Relaxed structures: SrFeO2

In SrFeO2, one Fe atom in 8 was replaced by Ga or Bi. All runs used one cell of 32 atoms, in which the atoms and the lattice relaxed.

SrFeO2 (P4/mmm), spin-polarized, relaxed in PBEsol (VASP):
{"group": "P4/mmm", "cell": {"a": 3.85, "c": 3.474}, "sites": [["Fe", "1a", 0, 0, 0], ["O", "2f", 0, 0.5, 0], ["Sr", "1d", 0.5, 0.5, 0.5]]}

Ga substituting for Fe in SrFeO2 (P4/mmm), 1 in 8, spin-polarized, relaxed in PBEsol (VASP):
{"group": "I4/mmm", "cell": {"a": 7.746, "c": 13.874}, "sites": [["Fe", "2b", 0, 0, 0.5], ["Fe", "4c", 0, 0.5, 0], ["Fe", "4d", 0, 0.5, 0.25], ["Fe", "4e", 0, 0, 0.2441], ["Ga", "2a", 0, 0, 0], ["O", "8i", 0, 0.2537, 0], ["O", "8j", 0, 0.2456, 0.5], ["O", "16n", 0, 0.2499, 0.2476], ["Sr", "16m", 0.2467, 0.2467, 0.3741]]}

Bi substituting for Fe in SrFeO2 (P4/mmm), 1 in 8, spin-polarized, relaxed in PBEsol (VASP):
{"group": "I4/mmm", "cell": {"a": 7.908, "c": 13.782}, "sites": [["Bi", "2a", 0, 0, 0], ["Fe", "2b", 0, 0, 0.5], ["Fe", "4c", 0, 0.5, 0], ["Fe", "4d", 0, 0.5, 0.25], ["Fe", "4e", 0, 0, 0.2441], ["O", "8i", 0, 0.277, 0], ["O", "8j", 0, 0.2487, 0.5], ["O", "16n", 0, 0.2531, 0.2475], ["Sr", "16m", 0.2425, 0.2425, 0.3724]]}
